Relaxed structures: Nb3Ir4Zn

In Nb3Ir4Zn, one Ir atom in 16 (next to 4 Ir and 8 Nb) was replaced by Ni, Ru or Rh. All runs used one cell of 32 atoms, in which the atoms and the lattice relaxed.

Nb3Ir4Zn (P4/mmm), relaxed in r2SCAN:
{"group": "P4/mmm", "cell": {"a": 2.884, "c": 14.722}, "sites": [["Ir", "2h", 0.5, 0.5, 0.1298], ["Ir", "2h", 0.5, 0.5, 0.3864], ["Nb", "1a", 0, 0, 0], ["Nb", "2g", 0, 0, 0.2612], ["Zn", "1b", 0, 0, 0.5]]}

Nb3Ir4Zn (P4/mmm), relaxed in PBEsol:
{"group": "P4/mmm", "cell": {"a": 2.86, "c": 14.731}, "sites": [["Ir", "2h", 0.5, 0.5, 0.1294], ["Ir", "2h", 0.5, 0.5, 0.3856], ["Nb", "1a", 0, 0, 0], ["Nb", "2g", 0, 0, 0.2604], ["Zn", "1b", 0, 0, 0.5]]}

Nb3Ir4Zn (P4/mmm), relaxed in r2SCAN+rVV10:
{"group": "P4/mmm", "cell": {"a": 2.875, "c": 14.678}, "sites": [["Ir", "2h", 0.5, 0.5, 0.1299], ["Ir", "2h", 0.5, 0.5, 0.3868], ["Nb", "1a", 0, 0, 0], ["Nb", "2g", 0, 0, 0.2614], ["Zn", "1b", 0, 0, 0.5]]}

Ni substituting for Ir (next to 4 Ir and 8 Nb) in Nb3Ir4Zn (P4/mmm), 1 in 16, relaxed in r2SCAN:
{"group": "I4mm", "cell": {"a": 5.75, "c": 29.456}, "sites": [["Ir", "2a", 0, 0, 0.0566], ["Ir", "2a", 0, 0, 0.1858], ["Ir", "2a", 0, 0, 0.4422], ["Ir", "2a", 0, 0, 0.5566], ["Ir", "2a", 0, 0, 0.6857], ["Ir", "2a", 0, 0, 0.8149], ["Ir", "2a", 0, 0, 0.9426], ["Ir", "4b", 0, 0.5, 0.0568], ["Ir", "4b", 0, 0.5, 0.1854], ["Ir", "4b", 0, 0.5, 0.315], ["Ir", "4b", 0, 0.5, 0.443], ["Nb", "8c", 0.2494, 0.2494, 0.2504], ["Nb", "8c", 0.2498, 0.2498, 0.1196], ["Nb", "8c", 0.25, 0.25, 0.3802], ["Ni", "2a", 0, 0, 0.3147], ["Zn", "8c", 0.2497, 0.2497, 0.4998]]}

Ni substituting for Ir (next to 4 Ir and 8 Nb) in Nb3Ir4Zn (P4/mmm), 1 in 16, relaxed in PBEsol:
{"group": "I4mm", "cell": {"a": 5.703, "c": 29.464}, "sites": [["Ir", "2a", 0, 0, 0.0571], ["Ir", "2a", 0, 0, 0.1859], ["Ir", "2a", 0, 0, 0.4419], ["Ir", "2a", 0, 0, 0.5571], ["Ir", "2a", 0, 0, 0.686], ["Ir", "2a", 0, 0, 0.8147], ["Ir", "2a", 0, 0, 0.9422], ["Ir", "4b", 0, 0.5, 0.0572], ["Ir", "4b", 0, 0.5, 0.1857], ["Ir", "4b", 0, 0.5, 0.3147], ["Ir", "4b", 0, 0.5, 0.4425], ["Nb", "8c", 0.2493, 0.2493, 0.2505], ["Nb", "8c", 0.2499, 0.2499, 0.1201], ["Nb", "8c", 0.2499, 0.2499, 0.3798], ["Ni", "2a", 0, 0, 0.3145], ["Zn", "8c", 0.2498, 0.2498, 0.4998]]}

Ni substituting for Ir (next to 4 Ir and 8 Nb) in Nb3Ir4Zn (P4/mmm), 1 in 16, relaxed in r2SCAN+rVV10:
{"group": "I4mm", "cell": {"a": 5.733, "c": 29.37}, "sites": [["Ir", "2a", 0, 0, 0.0564], ["Ir", "2a", 0, 0, 0.1857], ["Ir", "2a", 0, 0, 0.4425], ["Ir", "2a", 0, 0, 0.5565], ["Ir", "2a", 0, 0, 0.6857], ["Ir", "2a", 0, 0, 0.8149], ["Ir", "2a", 0, 0, 0.9428], ["Ir", "4b", 0, 0.5, 0.0566], ["Ir", "4b", 0, 0.5, 0.1854], ["Ir", "4b", 0, 0.5, 0.315], ["Ir", "4b", 0, 0.5, 0.4432], ["Nb", "8c", 0.2493, 0.2493, 0.2505], ["Nb", "8c", 0.2499, 0.2499, 0.1195], ["Nb", "8c", 0.2499, 0.2499, 0.3803], ["Ni", "2a", 0, 0, 0.3148], ["Zn", "8c", 0.2497, 0.2497, 0.4998]]}

Ru substituting for Ir (next to 4 Ir and 8 Nb) in Nb3Ir4Zn (P4/mmm), 1 in 16, relaxed in r2SCAN:
{"group": "I4mm", "cell": {"a": 5.788, "c": 29.237}, "sites": [["Ir", "2a", 0, 0, 0.0567], ["Ir", "2a", 0, 0, 0.1855], ["Ir", "2a", 0, 0, 0.4429], ["Ir", "2a", 0, 0, 0.5567], ["Ir", "2a", 0, 0, 0.6856], ["Ir", "2a", 0, 0, 0.8149], ["Ir", "2a", 0, 0, 0.9428], ["Ir", "4b", 0, 0.5, 0.0567], ["Ir", "4b", 0, 0.5, 0.1854], ["Ir", "4b", 0, 0.5, 0.315], ["Ir", "4b", 0, 0.5, 0.4429], ["Nb", "8c", 0.2492, 0.2492, 0.2506], ["Nb", "8c", 0.2497, 0.2497, 0.3802], ["Nb", "8c", 0.25, 0.25, 0.6194], ["Ru", "2a", 0, 0, 0.3151], ["Zn", "8c", 0.25, 0.25, 0.9998]]}

Ru substituting for Ir (next to 4 Ir and 8 Nb) in Nb3Ir4Zn (P4/mmm), 1 in 16, relaxed in PBEsol:
{"group": "I4mm", "cell": {"a": 5.734, "c": 29.304}, "sites": [["Ir", "2a", 0, 0, 0.0571], ["Ir", "2a", 0, 0, 0.1856], ["Ir", "2a", 0, 0, 0.4426], ["Ir", "2a", 0, 0, 0.5571], ["Ir", "2a", 0, 0, 0.6857], ["Ir", "2a", 0, 0, 0.8147], ["Ir", "2a", 0, 0, 0.9425], ["Ir", "4b", 0, 0.5, 0.0571], ["Ir", "4b", 0, 0.5, 0.1855], ["Ir", "4b", 0, 0.5, 0.3148], ["Ir", "4b", 0, 0.5, 0.4426], ["Nb", "8c", 0.2493, 0.2493, 0.2505], ["Nb", "8c", 0.2496, 0.2496, 0.3798], ["Nb", "8c", 0.25, 0.25, 0.6198], ["Ru", "2a", 0, 0, 0.3148], ["Zn", "8c", 0.2499, 0.2499, 0.9998]]}

Ru substituting for Ir (next to 4 Ir and 8 Nb) in Nb3Ir4Zn (P4/mmm), 1 in 16, relaxed in r2SCAN+rVV10:
{"group": "I4mm", "cell": {"a": 5.77, "c": 29.156}, "sites": [["Ir", "2a", 0, 0, 0.0565], ["Ir", "2a", 0, 0, 0.1853], ["Ir", "2a", 0, 0, 0.4431], ["Ir", "2a", 0, 0, 0.5564], ["Ir", "2a", 0, 0, 0.6856], ["Ir", "2a", 0, 0, 0.8149], ["Ir", "2a", 0, 0, 0.9431], ["Ir", "4b", 0, 0.5, 0.0565], ["Ir", "4b", 0, 0.5, 0.1853], ["Ir", "4b", 0, 0.5, 0.315], ["Ir", "4b", 0, 0.5, 0.4432], ["Nb", "8c", 0.2491, 0.2491, 0.2506], ["Nb", "8c", 0.2497, 0.2497, 0.3803], ["Nb", "8c", 0.2499, 0.2499, 0.6193], ["Ru", "2a", 0, 0, 0.3152], ["Zn", "8c", 0.2499, 0.2499, 0.9998]]}

Rh substituting for Ir (next to 4 Ir and 8 Nb) in Nb3Ir4Zn (P4/mmm), 1 in 16, relaxed in r2SCAN:
{"group": "I4mm", "cell": {"a": 5.767, "c": 29.424}, "sites": [["Ir", "2a", 0, 0, 0.0566], ["Ir", "2a", 0, 0, 0.1855], ["Ir", "2a", 0, 0, 0.4427], ["Ir", "2a", 0, 0, 0.5568], ["Ir", "2a", 0, 0, 0.6852], ["Ir", "2a", 0, 0, 0.815], ["Ir", "2a", 0, 0, 0.9432], ["Ir", "4b", 0, 0.5, 0.0568], ["Ir", "4b", 0, 0.5, 0.1851], ["Ir", "4b", 0, 0.5, 0.3149], ["Ir", "4b", 0, 0.5, 0.4432], ["Nb", "8c", 0.2495, 0.2495, 0.8806], ["Nb", "8c", 0.2496, 0.2496, 0.7501], ["Nb", "8c", 0.2498, 0.2498, 0.1194], ["Rh", "2a", 0, 0, 0.315], ["Zn", "8c", 0.2496, 0.2496, 0.5]]}

Rh substituting for Ir (next to 4 Ir and 8 Nb) in Nb3Ir4Zn (P4/mmm), 1 in 16, relaxed in PBEsol:
{"group": "I4mm", "cell": {"a": 5.719, "c": 29.441}, "sites": [["Ir", "2a", 0, 0, 0.0571], ["Ir", "2a", 0, 0, 0.1857], ["Ir", "2a", 0, 0, 0.4424], ["Ir", "2a", 0, 0, 0.5572], ["Ir", "2a", 0, 0, 0.6854], ["Ir", "2a", 0, 0, 0.8148], ["Ir", "2a", 0, 0, 0.9427], ["Ir", "4b", 0, 0.5, 0.0572], ["Ir", "4b", 0, 0.5, 0.1853], ["Ir", "4b", 0, 0.5, 0.3147], ["Ir", "4b", 0, 0.5, 0.4428], ["Nb", "8c", 0.2496, 0.2496, 0.8802], ["Nb", "8c", 0.2497, 0.2497, 0.7501], ["Nb", "8c", 0.2499, 0.2499, 0.1198], ["Rh", "2a", 0, 0, 0.3148], ["Zn", "8c", 0.2497, 0.2497, 0.4999]]}

Rh substituting for Ir (next to 4 Ir and 8 Nb) in Nb3Ir4Zn (P4/mmm), 1 in 16, relaxed in r2SCAN+rVV10:
{"group": "I4mm", "cell": {"a": 5.75, "c": 29.338}, "sites": [["Ir", "2a", 0, 0, 0.0564], ["Ir", "2a", 0, 0, 0.1855], ["Ir", "2a", 0, 0, 0.4429], ["Ir", "2a", 0, 0, 0.5566], ["Ir", "2a", 0, 0, 0.6851], ["Ir", "2a", 0, 0, 0.815], ["Ir", "2a", 0, 0, 0.9434], ["Ir", "4b", 0, 0.5, 0.0566], ["Ir", "4b", 0, 0.5, 0.185], ["Ir", "4b", 0, 0.5, 0.315], ["Ir", "4b", 0, 0.5, 0.4434], ["Nb", "8c", 0.2495, 0.2495, 0.8807], ["Nb", "8c", 0.2496, 0.2496, 0.7501], ["Nb", "8c", 0.2498, 0.2498, 0.1193], ["Rh", "2a", 0, 0, 0.315], ["Zn", "8c", 0.2496, 0.2496, 0.5]]}
